Relaxed structures: LaB5C

One point defect at a time was put into LaB5C: B vacancy (1-fold site); C vacancy; La vacancy. The perfect cell has 56 atoms. Its lattice was held, and the atoms relaxed.

A neutral C vacancy in LaB5C (P4mm), 56-atom cell, relaxed in PBE:
{"group": "I4mm", "cell": {"a": 8.331, "c": 15.811}, "sites": [["B", "2a", 0, 0, 0.2019], ["B", "2a", 0, 0, 0.454], ["B", "2a", 0, 0, 0.7037], ["B", "2a", 0, 0, 0.9505], ["B", "4b", 0, 0.5, 0.205], ["B", "4b", 0, 0.5, 0.455], ["B", "8d", 0, 0.1485, 0.3746], ["B", "8d", 0, 0.149, 0.121], ["B", "8d", 0, 0.1501, 0.6257], ["B", "8d", 0, 0.1507, 0.8724], ["B", "8d", 0, 0.3477, 0.3777], ["B", "8d", 0, 0.3488, 0.1238], ["B", "8d", 0, 0.3492, 0.6257], ["B", "8d", 0, 0.35, 0.8745], ["C", "2a", 0, 0, 0.0477], ["C", "2a", 0, 0, 0.5536], ["C", "2a", 0, 0, 0.8015], ["C", "4b", 0, 0.5, 0.053], ["C", "4b", 0, 0.5, 0.3034], ["La", "8c", 0.2362, 0.2362, 0.2481], ["La", "8c", 0.2467, 0.2467, 0.4945]]}

A neutral La vacancy in LaB5C (P4mm), 56-atom cell, relaxed in PBE:
{"group": "I4mm", "cell": {"a": 8.331, "c": 15.811}, "sites": [["B", "8c", 0.2485, 0.2485, 0.9541], ["B", "8c", 0.2495, 0.2495, 0.2039], ["B", "16e", 0.0994, 0.2498, 0.6243], ["B", "16e", 0.0994, 0.2492, 0.1235], ["B", "16e", 0.0995, 0.2502, 0.3748], ["B", "16e", 0.0997, 0.248, 0.8753], ["C", "8c", 0.2491, 0.2491, 0.0525], ["C", "8c", 0.2498, 0.2498, 0.8025], ["La", "2a", 0, 0, 0.2443], ["La", "2a", 0, 0, 0.4962], ["La", "2a", 0, 0, 0.7464], ["La", "4b", 0, 0.5, 0.245], ["La", "4b", 0, 0.5, 0.496]]}
